Relaxed structures: ZrTiO4

Films of ZrTiO4 with (100) faces were cut to different thicknesses. Each has the bulk's composition, and bare surfaces. The in-plane lattice was held at the bulk's, and all atoms relaxed.

The (100) surface of ZrTiO4 (I-4m2), 3.9 Å film, relaxed in PBEsol (VASP):
12
Lattice="3.8871 0 0 0 10.1456 0 0 0 14.943" pbc="T T F"
O 1.944 3.295 5.868
O 0 5.786 6.331
Zr 1.944 5.171 6.612
O 0 9.152 6.688
O 0 2.02 7.469
Ti 1.944 2.476 7.454
O 1.944 7.093 7.474
Ti 0 7.549 7.489
Zr 0 0.098 8.331
O 1.944 4.079 8.255
O 1.944 0.713 8.612
O 0 8.367 9.075

The (100) surface of ZrTiO4 (I-4m2), 5.8 Å film, relaxed in PBEsol (VASP):
18
Lattice="3.8871 0 0 0 10.1456 0 0 0 16.886" pbc="T T F"
O 0 5.57 6.018
O 1.944 7.297 6.294
O 0 9.362 6.469
Zr 1.944 5.12 6.555
Ti 0 7.617 6.592
O 1.944 3.169 6.86
O 1.944 0.343 8.443
O 0 1.914 8.443
Ti 1.944 2.284 8.443
O 1.944 5.486 8.443
O 0 7.716 8.443
Zr 0 9.978 8.443
O 1.944 3.169 10.026
Zr 1.944 5.12 10.331
Ti 0 7.617 10.294
O 0 9.362 10.417
O 1.944 7.297 10.592
O 0 5.57 10.868

The (100) surface of ZrTiO4 (I-4m2), 7.8 Å film, relaxed in PBEsol (VASP):
24
Lattice="3.8871 0 0 0 10.1456 0 0 0 18.829" pbc="T T F"
O 0 5.597 6.098
O 1.944 3.071 6.458
Zr 1.944 5.075 6.547
O 0 9.313 6.456
O 1.944 7.188 6.706
Ti 0 7.593 6.858
Ti 1.944 2.562 8.185
Zr 0 0.014 8.305
O 1.944 0.587 8.258
O 0 2.18 8.296
O 1.944 4.646 8.459
O 0 7.973 8.606
O 1.944 2.9 10.223
O 0 9.719 10.37
Zr 1.944 5.087 10.524
O 1.944 7.253 10.533
O 0 5.66 10.571
Ti 0 7.635 10.644
Ti 1.944 2.52 11.971
O 0 2.115 12.123
Zr 0 0.002 12.282
O 1.944 4.24 12.373
O 0 8.144 12.371
O 1.944 0.524 12.731
